Tetragonal MgZnInAl2 from first principles

This crystal was built from MgZnGaAl2 (I4mm) by replacing Ga by In.

How was it computed?
The geometry is from r2SCAN (our DFT code, 500 eV cutoff) under symmetry constraints. Values from PBEsol (our DFT code) and the machine-learned potential PET-OMAD-S follow a separate relaxation.

Computing times, on virtual CPUs of a shared AMD EPYC server
Method | k-points | One run
r2SCAN (our DFT code) | 10×10×10 | 75 s on 1 CPU
r2SCAN (VASP) | 10×10×10 | not given
PBEsol (our DFT code) | 10×10×10 | 46 s on 1 CPU
rMS-RPBEl (VASP) | 10×10×10 | not given
r2SCAN+SOC (our DFT code) | 10×10×10 | 2.2 min on 1 CPU
HSE06 (our DFT code) | 8×8×8 | 74 s on 4 CPUs
HSEsol (our DFT code) | 8×8×8 | 94 s on 4 CPUs
PET-OMAD-S | n/a | under 1 s on 1 CPU
One run is the wall time to compute the 5-atom cell from scratch, at fixed geometry with those k-points, plus any analysis of its bands, orbitals and charges, which differs between methods.

The density of states is a broadened average over interpolated bands, and can be 20% or more from the value at the Fermi level itself.

Where are the atoms?
The crystal is tetragonal (I4mm). Its primitive cell in extended XYZ format, in Å:
5
Lattice="0 -4.0712 0 -4.0712 0 0 2.0356 -2.0356 -6.0448" pbc="T T T"
Mg 0 -4.071 -0.332
Al -2.036 -4.071 -2.721
Al 0 -2.036 -2.721
Zn -2.036 -2.036 -1.185
In 0 -4.071 -4.663

What does the calculation predict?
Property | r2SCAN | PBEsol | PET-OMAD-S
Formation energy (eV/atom) | 0.021 | 0.030 | 0.030
Volume per atom (Å³) | 20.04 | 19.83 | 19.91
Bulk modulus (GPa) | n/a | n/a | 58
Density of states at E_F (states/eV per atom) | 0.24 | 0.25 | n/a
Highest phonon at Γ (cm⁻¹) | n/a | 290 | 297

It has no band gap in r2SCAN. It has none in HSE06 or HSEsol either.

What is known of its stability?
At 0 K, PBEsol finds no imaginary vibration at the zone centre. In r2SCAN it is unstable against its elements.